Relaxed structures: LuAlH4F2

In LuAlH4F2, every Al atom was replaced by Sc, Ga or In. Each began in the structure of LuAlH4F2, and the atoms and the lattice relaxed within its symmetry.

LuScH4F2 (I4/mmm), unstable to distortion according to a learned potential, relaxed in PBEsol (GPAW):
{"group": "I4/mmm", "cell": {"a": 5.632, "c": 8.233}, "sites": [["F", "4e", 0, 0, 0.2574], ["H", "8h", 0.2436, 0.2436, 0.5], ["Lu", "2a", 0, 0, 0], ["Sc", "2b", 0, 0, 0.5]]}

LuScH4F2 (I4/mmm), unstable to distortion according to a learned potential, relaxed in r2SCAN (VASP):
{"group": "I4/mmm", "cell": {"a": 5.643, "c": 8.288}, "sites": [["F", "4e", 0, 0, 0.2569], ["H", "8h", 0.2434, 0.2434, 0.5], ["Lu", "2a", 0, 0, 0], ["Sc", "2b", 0, 0, 0.5]]}

LuGaH4F2 (I4/mmm), relaxed in PBEsol (GPAW):
{"group": "I4/mmm", "cell": {"a": 5.333, "c": 8.24}, "sites": [["F", "4e", 0, 0, 0.2512], ["Ga", "2b", 0, 0, 0.5], ["H", "8h", 0.2265, 0.2265, 0.5], ["Lu", "2a", 0, 0, 0]]}

LuGaH4F2 (I4/mmm), relaxed in r2SCAN (VASP):
{"group": "I4/mmm", "cell": {"a": 5.287, "c": 8.243}, "sites": [["F", "4e", 0, 0, 0.2532], ["Ga", "2b", 0, 0, 0.5], ["H", "8h", 0.2241, 0.2241, 0.5], ["Lu", "2a", 0, 0, 0]]}

LuInH4F2 (I4/mmm), relaxed in PBEsol (GPAW):
{"group": "I4/mmm", "cell": {"a": 5.552, "c": 8.592}, "sites": [["F", "4e", 0, 0, 0.2407], ["H", "8h", 0.2359, 0.2359, 0.5], ["In", "2b", 0, 0, 0.5], ["Lu", "2a", 0, 0, 0]]}

LuInH4F2 (I4/mmm), relaxed in r2SCAN (VASP):
{"group": "I4/mmm", "cell": {"a": 5.554, "c": 8.614}, "sites": [["F", "4e", 0, 0, 0.242], ["H", "8h", 0.2359, 0.2359, 0.5], ["In", "2b", 0, 0, 0.5], ["Lu", "2a", 0, 0, 0]]}

LuScH4F2 (I4/mmm), held on the lattice of LuAlH4F2, relaxed in HSE06 (VASP):
{"group": "I4/mmm", "cell": {"a": 5.304, "c": 7.938}, "sites": [["F", "4e", 0, 0, 0.2572], ["H", "8h", 0.243, 0.243, 0.5], ["Lu", "2a", 0, 0, 0], ["Sc", "2b", 0, 0, 0.5]]}

LuScH4F2 (I4/mmm), held on the lattice of LuAlH4F2, relaxed in PBEsol (GPAW):
{"group": "I4/mmm", "cell": {"a": 5.291, "c": 7.927}, "sites": [["F", "4e", 0, 0, 0.2572], ["H", "8h", 0.2436, 0.2436, 0.5], ["Lu", "2a", 0, 0, 0], ["Sc", "2b", 0, 0, 0.5]]}

LuScH4F2 (I4/mmm), held on the lattice of LuAlH4F2, relaxed in r2SCAN (VASP):
{"group": "I4/mmm", "cell": {"a": 5.275, "c": 7.91}, "sites": [["F", "4e", 0, 0, 0.2568], ["H", "8h", 0.2435, 0.2435, 0.5], ["Lu", "2a", 0, 0, 0], ["Sc", "2b", 0, 0, 0.5]]}
